Relaxed structures: CoPtSi2

In CoPtSi2, one Co atom in 8 was replaced by Mn, Fe or Cu. All runs used one cell of 32 atoms, in which the atoms and the lattice relaxed.

CoPtSi2 (Pmc21), relaxed in PBE:
{"group": "Pmc2_1", "cell": {"a": 3.407, "b": 5.957, "c": 5.312}, "sites": [["Co", "2b", 0.5, 0.4543, 0.9959], ["Pt", "2a", 0, 0.0644, 0.9969], ["Si", "2a", 0, 0.3556, 0.6844], ["Si", "2b", 0.5, 0.1962, 0.3228]]}

Mn substituting for Co in CoPtSi2 (Pmc21), 1 in 8, spin-polarized, relaxed in PBE:
32
Lattice="0 6.0045 5.35 0 -6.0031 5.3484 6.7315 -0.0007 -5.3492" pbc="T T T"
Pt 6.686 0.356 -2.691
Si 6.71 -2.13 -1.692
Si 5.06 1.187 -0.935
Co 5.038 -2.723 -0.025
Pt 3.341 -0.37 -0.014
Co 5.06 3.281 -0.024
Si 3.37 -3.872 1.004
Si 6.725 -3.891 0.966
Si 3.373 2.113 0.966
Si 6.727 2.132 1.005
Si 5.065 -1.2 1.709
Si 5.033 4.804 1.71
Si 1.683 -1.176 1.751
Mn 1.683 2.669 2.626
Pt 3.4 -5.595 2.658
Co 1.683 -3.264 2.652
Co 5.109 -3.272 2.658
Pt 3.411 0.356 2.658
Pt 6.697 0.409 2.659
Co 4.988 2.732 2.659
Si 3.388 -2.129 3.657
Si 0.033 3.914 3.672
Si 3.333 3.914 3.672
Si 1.683 -4.807 4.367
Si 1.683 1.186 4.401
Si 5.038 1.188 4.415
Co 1.683 -2.738 5.295
Pt 0.024 -0.387 5.333
Pt 3.342 -0.387 5.333
Pt 0.025 5.635 5.336
Co 1.683 3.272 5.364
Si 1.683 -1.199 7.091

Fe substituting for Co in CoPtSi2 (Pmc21), 1 in 8, relaxed in PBE:
32
Lattice="0 5.9994 5.333 0 -5.9986 5.3321 6.7386 -0.0004 -5.3325" pbc="T T T"
Pt 6.717 0.365 -2.687
Si 6.727 -2.121 -1.688
Si 5.055 1.182 -0.935
Co 5.057 -2.73 -0.02
Pt 3.353 -0.382 -0.02
Co 5.051 3.269 -0.02
Si 3.373 -3.874 0.993
Si 3.352 2.124 0.991
Si 6.735 2.125 0.993
Si 1.685 -1.182 1.73
Si 5.063 -1.193 1.709
Si 5.045 4.806 1.71
Pt 3.387 -5.604 2.647
Co 1.685 -3.264 2.644
Pt 3.391 0.366 2.646
Pt 6.721 0.395 2.648
Fe 1.685 2.72 2.641
Co 5.08 -3.27 2.65
Co 5.028 2.729 2.65
Si 3.381 -2.121 3.645
Si 0.024 3.887 3.648
Si 3.346 3.887 3.648
Si 1.685 -4.807 4.366
Si 1.685 1.199 4.372
Si 5.053 1.182 4.398
Co 1.685 -2.73 5.287
Pt 0.022 -0.382 5.315
Pt 3.347 -0.382 5.315
Co 1.685 3.267 5.336
Pt 0.016 5.617 5.313
Si 0.017 -3.874 6.323
Si 1.685 -1.2 7.07

Cu substituting for Co in CoPtSi2 (Pmc21), 1 in 8, relaxed in PBE:
32
Lattice="0 5.941 5.355 0 -5.9326 5.3456 6.8395 -0.0042 -5.3503" pbc="T T T"
Si 6.788 3.861 -1.648
Si 5.153 1.175 -0.971
Co 5.117 -2.683 -0.019
Pt 3.45 -0.371 0.001
Pt 6.788 -0.409 -0.024
Co 5.142 3.253 -0.015
Pt 6.81 5.566 0.006
Si 6.793 -3.863 0.919
Si 3.466 2.073 0.924
Si 3.412 -3.802 0.993
Si 1.71 -1.184 1.722
Si 5.125 -1.15 1.745
Si 5.134 4.787 1.75
Co 5.153 -3.242 2.646
Cu 1.71 2.641 2.633
Pt 3.409 -5.542 2.656
Co 1.71 -3.261 2.656
Pt 0.043 0.399 2.664
Pt 3.377 0.399 2.664
Co 5.107 2.695 2.651
Si 0.005 -2.137 3.663
Si 3.415 -2.137 3.663
Si 3.472 3.865 3.703
Si 1.71 -4.772 4.415
Si 5.106 1.18 4.379
Si 1.71 1.104 4.489
Pt 3.471 -0.405 5.327
Co 1.71 3.263 5.298
Co 1.71 -2.688 5.356
Si 0.008 2.139 6.348
Si 1.71 -1.086 7.001
Pt 0.011 0.399 8.011
